Relaxed structures: BeZnS2

A uniaxial stress strained BeZnS2 along [001]. Positive strain is tensile. The atoms and the rest of the lattice relaxed, so that the only stress is the imposed one.

BeZnS2 (P-4m2), relaxed in optB88-vdW (VASP):
{"group": "P-4m2", "cell": {"a": 3.622, "c": 5.222}, "sites": [["Be", "1c", 0.5, 0.5, 0.5], ["S", "2g", 0, 0.5, 0.2794], ["Zn", "1a", 0, 0, 0]]}

BeZnS2 (P-4m2), relaxed in LAK (VASP):
{"group": "P-4m2", "cell": {"a": 3.637, "c": 5.251}, "sites": [["Be", "1c", 0.5, 0.5, 0.5], ["S", "2g", 0, 0.5, 0.2788], ["Zn", "1a", 0, 0, 0]]}

BeZnS2 (P-4m2), relaxed in mBEEF (VASP):
{"group": "P-4m2", "cell": {"a": 3.603, "c": 5.219}, "sites": [["Be", "1c", 0.5, 0.5, 0.5], ["S", "2g", 0, 0.5, 0.2792], ["Zn", "1a", 0, 0, 0]]}

BeZnS2 (P-4m2), -1.5% uniaxial strain along [001], relaxed in r2SCAN (VASP):
{"group": "P-4m2", "cell": {"a": 3.628, "c": 5.108}, "sites": [["Be", "1c", 0.5, 0.5, 0.5], ["S", "2g", 0, 0.5, 0.2774], ["Zn", "1a", 0, 0, 0]]}

BeZnS2 (P-4m2), -1.5% uniaxial strain along [001], relaxed in PBEsol (Quantum ESPRESSO):
{"group": "P-4m2", "cell": {"a": 3.604, "c": 5.075}, "sites": [["Be", "1c", 0.5, 0.5, 0.5], ["S", "2g", 0, 0.5, 0.2783], ["Zn", "1a", 0, 0, 0]]}

BeZnS2 (P-4m2), -1.5% uniaxial strain along [001], relaxed in optB88-vdW (VASP):
{"group": "P-4m2", "cell": {"a": 3.641, "c": 5.144}, "sites": [["Be", "1c", 0.5, 0.5, 0.5], ["S", "2g", 0, 0.5, 0.2797], ["Zn", "1a", 0, 0, 0]]}

BeZnS2 (P-4m2), -1.5% uniaxial strain along [001], relaxed in LAK (VASP):
{"group": "P-4m2", "cell": {"a": 3.654, "c": 5.172}, "sites": [["Be", "1c", 0.5, 0.5, 0.5], ["S", "2g", 0, 0.5, 0.279], ["Zn", "1a", 0, 0, 0]]}

BeZnS2 (P-4m2), -1.5% uniaxial strain along [001], relaxed in mBEEF (VASP):
{"group": "P-4m2", "cell": {"a": 3.619, "c": 5.141}, "sites": [["Be", "1c", 0.5, 0.5, 0.5], ["S", "2g", 0, 0.5, 0.2795], ["Zn", "1a", 0, 0, 0]]}

BeZnS2 (P-4m2), +1.5% uniaxial strain along [001], relaxed in r2SCAN (VASP):
{"group": "P-4m2", "cell": {"a": 3.592, "c": 5.263}, "sites": [["Be", "1c", 0.5, 0.5, 0.5], ["S", "2g", 0, 0.5, 0.2769], ["Zn", "1a", 0, 0, 0]]}

BeZnS2 (P-4m2), +1.5% uniaxial strain along [001], relaxed in PBEsol (Quantum ESPRESSO):
{"group": "P-4m2", "cell": {"a": 3.567, "c": 5.23}, "sites": [["Be", "1c", 0.5, 0.5, 0.5], ["S", "2g", 0, 0.5, 0.2778], ["Zn", "1a", 0, 0, 0]]}

BeZnS2 (P-4m2), +1.5% uniaxial strain along [001], relaxed in optB88-vdW (VASP):
{"group": "P-4m2", "cell": {"a": 3.603, "c": 5.301}, "sites": [["Be", "1c", 0.5, 0.5, 0.5], ["S", "2g", 0, 0.5, 0.2793], ["Zn", "1a", 0, 0, 0]]}

BeZnS2 (P-4m2), +1.5% uniaxial strain along [001], relaxed in LAK (VASP):
{"group": "P-4m2", "cell": {"a": 3.624, "c": 5.33}, "sites": [["Be", "1c", 0.5, 0.5, 0.5], ["S", "2g", 0, 0.5, 0.2785], ["Zn", "1a", 0, 0, 0]]}

BeZnS2 (P-4m2), +1.5% uniaxial strain along [001], relaxed in mBEEF (VASP):
{"group": "P-4m2", "cell": {"a": 3.603, "c": 5.297}, "sites": [["Be", "1c", 0.5, 0.5, 0.5], ["S", "2g", 0, 0.5, 0.2787], ["Zn", "1a", 0, 0, 0]]}

BeZnS2 (P-4m2), +3% uniaxial strain along [001], relaxed in r2SCAN (VASP):
{"group": "P-4m2", "cell": {"a": 3.574, "c": 5.341}, "sites": [["Be", "1c", 0.5, 0.5, 0.5], ["S", "2g", 0, 0.5, 0.2768], ["Zn", "1a", 0, 0, 0]]}

BeZnS2 (P-4m2), +3% uniaxial strain along [001], relaxed in PBEsol (Quantum ESPRESSO):
{"group": "P-4m2", "cell": {"a": 3.549, "c": 5.307}, "sites": [["Be", "1c", 0.5, 0.5, 0.5], ["S", "2g", 0, 0.5, 0.2776], ["Zn", "1a", 0, 0, 0]]}

BeZnS2 (P-4m2), +3% uniaxial strain along [001], relaxed in optB88-vdW (VASP):
{"group": "P-4m2", "cell": {"a": 3.586, "c": 5.379}, "sites": [["Be", "1c", 0.5, 0.5, 0.5], ["S", "2g", 0, 0.5, 0.2791], ["Zn", "1a", 0, 0, 0]]}

BeZnS2 (P-4m2), +3% uniaxial strain along [001], relaxed in LAK (VASP):
{"group": "P-4m2", "cell": {"a": 3.606, "c": 5.409}, "sites": [["Be", "1c", 0.5, 0.5, 0.5], ["S", "2g", 0, 0.5, 0.2783], ["Zn", "1a", 0, 0, 0]]}

BeZnS2 (P-4m2), +3% uniaxial strain along [001], relaxed in mBEEF (VASP):
{"group": "P-4m2", "cell": {"a": 3.583, "c": 5.376}, "sites": [["Be", "1c", 0.5, 0.5, 0.5], ["S", "2g", 0, 0.5, 0.2787], ["Zn", "1a", 0, 0, 0]]}

BeZnS2 (P-4m2), +3% uniaxial strain along [001], other dimensions held, relaxed in r2SCAN (VASP):
{"group": "P-4m2", "cell": {"a": 3.61, "c": 5.341}, "sites": [["Be", "1c", 0.5, 0.5, 0.5], ["S", "2g", 0, 0.5, 0.2765], ["Zn", "1a", 0, 0, 0]]}

BeZnS2 (P-4m2), +3% uniaxial strain along [001], other dimensions held, relaxed in PBEsol (Quantum ESPRESSO):
{"group": "P-4m2", "cell": {"a": 3.585, "c": 5.307}, "sites": [["Be", "1c", 0.5, 0.5, 0.5], ["S", "2g", 0, 0.5, 0.2773], ["Zn", "1a", 0, 0, 0]]}

BeZnS2 (P-4m2), +3% uniaxial strain along [001], other dimensions held, relaxed in optB88-vdW (VASP):
{"group": "P-4m2", "cell": {"a": 3.622, "c": 5.379}, "sites": [["Be", "1c", 0.5, 0.5, 0.5], ["S", "2g", 0, 0.5, 0.2789], ["Zn", "1a", 0, 0, 0]]}

BeZnS2 (P-4m2), +3% uniaxial strain along [001], other dimensions held, relaxed in LAK (VASP):
{"group": "P-4m2", "cell": {"a": 3.637, "c": 5.409}, "sites": [["Be", "1c", 0.5, 0.5, 0.5], ["S", "2g", 0, 0.5, 0.2781], ["Zn", "1a", 0, 0, 0]]}

BeZnS2 (P-4m2), +3% uniaxial strain along [001], other dimensions held, relaxed in mBEEF (VASP):
{"group": "P-4m2", "cell": {"a": 3.603, "c": 5.376}, "sites": [["Be", "1c", 0.5, 0.5, 0.5], ["S", "2g", 0, 0.5, 0.2785], ["Zn", "1a", 0, 0, 0]]}
